Crystal record: Li2Fe2F7 (Imm2)

The starting structure is that of Na2Fe2F7 (Imm2), with Na replaced by Li.

Method
VASP relaxed the atoms and the lattice in PBE+U, with PBE PAW potentials (Li_sv, F, Fe_pv), a 520 eV cutoff, Gaussian smearing of 0.05 eV, U = 5.3 eV on Fe d and 4×4×4 k-points along the computed cell's own vectors. r2SCAN was run once at that geometry, with no U, from the same starting spins. The spins are collinear and spin–orbit coupling is left out, so no moment has an orbital part. An atom's moment is the part within a sphere round it, so the atoms' moments needn't add up to the cell's. In a test, such moments on V to Ni lay typically 0.2 to 0.4 μB from measured ordered moments. In a test, a search of spin orders like the one below ended with antiparallel spins for three in four known antiferromagnets, and with parallel ones for seven in eight ferromagnets.

Computing times, on virtual CPUs of a shared server
Method | k-points | Work | Runs | Total CPU time
PBE+U (VASP) | 4×4×4 | 1 cell of 22 atoms, relaxed | 9 | 7.7 h
r2SCAN (VASP) | 4×4×4 | 1 cell of 22 atoms, fixed geometry | 1 | 97 min
A total includes any relaxation, mostly from another method's geometry, and further runs for band edges, spin states, other properties or references, whose cells and meshes can differ.

A machine-learned potential finds that the relaxed structure, once disturbed, distorts and gains about 41 meV per atom or more. The atoms moved far, or the cell changed much in shape, as it relaxed. So its bonds may not be those of the starting structure. The PBE+U formation energy is against the pure elements, each relaxed by the same method but with no U on Fe. It includes the fitted corrections of Wang et al. (2021) that the Materials Project uses: −0.462 eV for each F and −2.256 eV for each Fe. In a test on known compounds, such values lay typically 0.05 eV per atom from measured enthalpies, and over 0.18 in one case of ten. It doesn't show whether the crystal is stable against other compounds.

Structure
The crystal is orthorhombic, Imm2 (No. 44), with a = 7.469 Å, b = 10.921 Å, c = 6.969 Å. These and the sites are of the conventional cell, and the computed one has 22 atoms.

Element | Site | Position | Spin moment in PBE+U (μB) | Spin moment in r2SCAN (μB)
Li | 4d | 0, 0.1801, 0.1065 | 0.00 | 0.00
Li | 4c | 0.3048, 0, 0.5138 | 0.00 | 0.00
F | 4d | 0, 0.2928, 0.8964 | 0.08 | 0.09
F | 8e | 0.3079, 0.1346, 0.0815 | 0.05 | 0.02
F | 8e | 0.3119, 0.3789, 0.1713 | 0.04 | 0.02
F | 2a | 0, 0, 0.0168 | −0.03 | −0.08
F | 4d | 0, 0.1972, 0.3640 | 0.10 | 0.11
F | 2b | 0, 1/2, 0.2096 | −0.03 | −0.06
Fe | 4d | 0, 0.2458, 0.6268 | 4.43 | 4.16
Fe | 4c | 0.2592, 0, 0.8890 | −3.76 | −3.85

Results
Net spin moment of the 22-atom cell: PBE+U gives 2.00 μB, r2SCAN gives 1.06 μB
Formation energy: PBE+U gives −2.786 eV/atom
Volume: PBE+U gives 12.92 Å³ per atom

In PBE+U the state given has antiparallel spins that don't cancel, and a gap at the computed k-points. Its spins started with sizes of 5 μB on Fe. The crystal was first relaxed from a start with parallel spins, and two other patterns of signs were then tried at that geometry. The lower lay 28 meV per atom of Fe below the first state, so it was relaxed in its turn and is the one given. The first had parallel spins, with a net moment of 18.00 μB for this cell. An order that wasn't tried may lie lower. The relaxation kept the symmetry of the atoms and their starting spins. Any distortions of under 0.02 Å were then averaged out. r2SCAN reached another spin state than PBE+U did.